Relaxed structures: SiC

A uniaxial stress strained SiC along [11-20]. Positive strain is tensile. The atoms and the rest of the lattice relaxed, so that the only stress is the imposed one.

SiC (P63/mmc), -2% uniaxial strain along [11-20], relaxed in PBE (VASP):
{"group": "Cmcm", "cell": {"a": 2.814, "b": 4.994, "c": 4.76}, "sites": [["C", "4c", 0, 0.3336, 0.25], ["Si", "4a", 0, 0, 0]]}

SiC (P63/mmc), -1% uniaxial strain along [11-20], relaxed in PBE (VASP):
{"group": "Cmcm", "cell": {"a": 2.843, "b": 4.984, "c": 4.757}, "sites": [["C", "4c", 0, 0.3335, 0.25], ["Si", "4a", 0, 0, 0]]}

SiC (P63/mmc), +1% uniaxial strain along [11-20], relaxed in PBE (VASP):
{"group": "Cmcm", "cell": {"a": 2.901, "b": 4.964, "c": 4.753}, "sites": [["C", "4c", 0, 0.3331, 0.75], ["Si", "4a", 0, 0, 0]]}

SiC (P63/mmc), +2% uniaxial strain along [11-20], relaxed in PBE (VASP):
{"group": "Cmcm", "cell": {"a": 2.929, "b": 4.953, "c": 4.753}, "sites": [["C", "4c", 0, 0.3328, 0.75], ["Si", "4a", 0, 0, 0]]}

SiC (P63/mmc), +2% uniaxial strain along [11-20], other dimensions held, relaxed in PBE (VASP):
{"group": "Cmcm", "cell": {"a": 2.929, "b": 4.974, "c": 4.755}, "sites": [["C", "4c", 0, 0.3329, 0.75], ["Si", "4a", 0, 0, 0]]}
